Relaxed structures: MgSc2Se4

In MgSc2Se4, a fraction x of the Sc atoms was replaced by Ga. Every composition used one cell of 7 atoms with 2 of these sites, and the atoms and the lattice relaxed.

MgSc2Se4 (P-42m), relaxed in LAK (VASP):
{"group": "P-42m", "cell": {"a": 5.956, "c": 5.927}, "sites": [["Mg", "1a", 0, 0, 0], ["Sc", "2f", 0, 0.5, 0.5], ["Se", "4n", 0.2552, 0.2552, 0.2442]]}

MgScGaSe4 (P222), relaxed in PBEsol (VASP):
{"group": "P222", "cell": {"a": 5.345, "b": 5.905, "c": 5.943}, "sites": [["Ga", "1e", 0.5, 0.5, 0], ["Mg", "1a", 0, 0, 0], ["Sc", "1g", 0, 0.5, 0.5], ["Se", "4u", 0.2788, 0.2473, 0.7471]]}

MgScGaSe4 (P222), relaxed in r2SCAN (VASP):
{"group": "P222", "cell": {"a": 5.393, "b": 5.951, "c": 5.993}, "sites": [["Ga", "1e", 0.5, 0.5, 0], ["Mg", "1a", 0, 0, 0], ["Sc", "1g", 0, 0.5, 0.5], ["Se", "4u", 0.2744, 0.2505, 0.752]]}

MgScGaSe4 (P222), relaxed in LDA (GPAW):
{"group": "P222", "cell": {"a": 5.385, "b": 5.761, "c": 5.82}, "sites": [["Ga", "1e", 0.5, 0.5, 0], ["Mg", "1a", 0, 0, 0], ["Sc", "1g", 0, 0.5, 0.5], ["Se", "4u", 0.2791, 0.2435, 0.7432]]}

MgScGaSe4 (P222), relaxed in LAK (VASP):
{"group": "P222", "cell": {"a": 5.554, "b": 5.945, "c": 5.985}, "sites": [["Ga", "1e", 0.5, 0.5, 0], ["Mg", "1a", 0, 0, 0], ["Sc", "1g", 0, 0.5, 0.5], ["Se", "4u", 0.2716, 0.2493, 0.7519]]}

MgGa2Se4 (P-42m), relaxed in LAK (VASP):
{"group": "P-42m", "cell": {"a": 5.562, "c": 5.936}, "sites": [["Ga", "2f", 0, 0.5, 0.5], ["Mg", "1a", 0, 0, 0], ["Se", "4n", 0.2662, 0.2662, 0.2521]]}
